Relaxed structures: V3Au

The amount of Lu in V3Au was varied, by putting it in place of one Au atom in cells of 32 and 16 atoms. In each cell the atoms and the lattice relaxed.

Lu substituting for Au in V3Au (Pm-3n), 12.5% Lu, relaxed in r2SCAN:
{"group": "Im-3", "cell": {"a": 9.727}, "sites": [["Au", "6b", 0, 0, 0.5], ["Au", "8c", 0.25, 0.25, 0.25], ["Lu", "2a", 0, 0, 0], ["V", "24g", 0, 0.2514, 0.3765], ["V", "24g", 0, 0.2541, 0.1304]]}

Lu substituting for Au in V3Au (Pm-3n), 12.5% Lu, relaxed in PBEsol:
{"group": "Im-3", "cell": {"a": 9.661}, "sites": [["Au", "6b", 0, 0, 0.5], ["Au", "8c", 0.25, 0.25, 0.25], ["Lu", "2a", 0, 0, 0], ["V", "24g", 0, 0.251, 0.3761], ["V", "24g", 0, 0.2544, 0.1294]]}

Lu substituting for Au in V3Au (Pm-3n), 12.5% Lu, relaxed in r2SCAN+SOC:
{"group": "Im-3", "cell": {"a": 9.715}, "sites": [["Au", "6b", 0, 0, 0.5], ["Au", "8c", 0.25, 0.25, 0.25], ["Lu", "2a", 0, 0, 0], ["V", "24g", 0, 0.2513, 0.3766], ["V", "24g", 0, 0.254, 0.1298]]}

Lu substituting for Au in V3Au (Pm-3n), 12.5% Lu, relaxed in HSE06:
{"group": "Im-3", "cell": {"a": 9.704}, "sites": [["Au", "6b", 0, 0, 0.5], ["Au", "8c", 0.25, 0.25, 0.25], ["Lu", "2a", 0, 0, 0], ["V", "24g", 0, 0.252, 0.3768], ["V", "24g", 0, 0.2546, 0.1337]]}

Lu substituting for Au in V3Au (Pm-3n), 25% Lu, relaxed in r2SCAN:
{"group": "Fm-3", "cell": {"a": 9.765}, "sites": [["Au", "4b", 0, 0, 0.5], ["Au", "8c", 0.25, 0.25, 0.25], ["Lu", "4a", 0, 0, 0], ["V", "48h", 0, 0.2461, 0.3727]]}

Lu substituting for Au in V3Au (Pm-3n), 25% Lu, relaxed in PBEsol:
{"group": "Fm-3", "cell": {"a": 9.696}, "sites": [["Au", "4b", 0, 0, 0.5], ["Au", "8c", 0.25, 0.25, 0.25], ["Lu", "4a", 0, 0, 0], ["V", "48h", 0, 0.2456, 0.3729]]}

Lu substituting for Au in V3Au (Pm-3n), 25% Lu, relaxed in r2SCAN+SOC:
{"group": "Fm-3", "cell": {"a": 9.753}, "sites": [["Au", "4b", 0, 0, 0.5], ["Au", "8c", 0.25, 0.25, 0.25], ["Lu", "4a", 0, 0, 0], ["V", "48h", 0, 0.2463, 0.3729]]}

Lu substituting for Au in V3Au (Pm-3n), 25% Lu, relaxed in HSE06:
{"group": "Fm-3", "cell": {"a": 9.743}, "sites": [["Au", "4b", 0, 0, 0.5], ["Au", "8c", 0.25, 0.25, 0.25], ["Lu", "4a", 0, 0, 0], ["V", "48h", 0, 0.2455, 0.3708]]}
